Relaxed structures: AgBr

The crystal structure of AgBr was changed from rocksalt to P21/m, CsCl type or zinc blende. The composition was held, and the atoms and the lattice relaxed within each structure's symmetry.

AgBr (Pm-3m), unstable to distortion according to a learned potential, relaxed in r2SCAN:
{"group": "Pm-3m", "cell": {"a": 3.566}, "sites": [["Ag", "1a", 0, 0, 0], ["Br", "1b", 0.5, 0.5, 0.5]]}
